Hexagonal Ni4InSb from first principles

The starting structure is that of Ni2Si (P6_3/mmc), with Si replaced by equal parts of In and Sb in one ordered arrangement.

The geometry is from LDA (Quantum ESPRESSO, 50 Ry cutoff) under symmetry constraints. Values from the machine-learned potential PET-OMat-S follow a separate relaxation.

Computing times, on virtual CPUs of a shared server
Method | k-points | One run
LDA (Quantum ESPRESSO) | 11×11×8 | 2 min on 8 CPUs
PET-OMat-S | n/a | under 1 s on 1 CPU
One run is the wall time to compute the 6-atom cell from scratch, at fixed geometry with those k-points, plus any analysis of its bands, orbitals and charges, which differs between methods.

The density of states is a broadened average over interpolated bands, and can be 20% or more from the value at the Fermi level itself. The properties listed below are for a state with no moment on Ni.

The crystal is hexagonal (P-6m2). Its primitive cell in JSON:
{"lattice_angstrom": [[4.1906, 0.0, 0.0], [-2.0953, 3.6292, 0.0], [0.0, 0.0, 5.1346]], "species": ["Ni", "Ni", "Ni", "Ni", "In", "Sb"], "fractional": [[0.3333, 0.6667, 0.0], [0.6667, 0.3333, 0.5], [0.0, 0.0, 0.2494], [0.0, 0.0, 0.7506], [0.3333, 0.6667, 0.5], [0.6667, 0.3333, 0.0]]}

At 0 K, PET-OMat-S finds no imaginary vibration in a supercell of 48 atoms.

Property | Method and value
Formation energy (eV/atom) | LDA gives −0.121, PET-OMat-S gives −0.080
Volume per atom (Å³) | LDA gives 13.01, PET-OMat-S gives 13.98
Bulk modulus (GPa) | PET-OMat-S gives 144
Density of states at E_F (states/eV per atom) | LDA gives 0.61

It has no band gap in LDA, and the states at the Fermi level are mainly Ni d.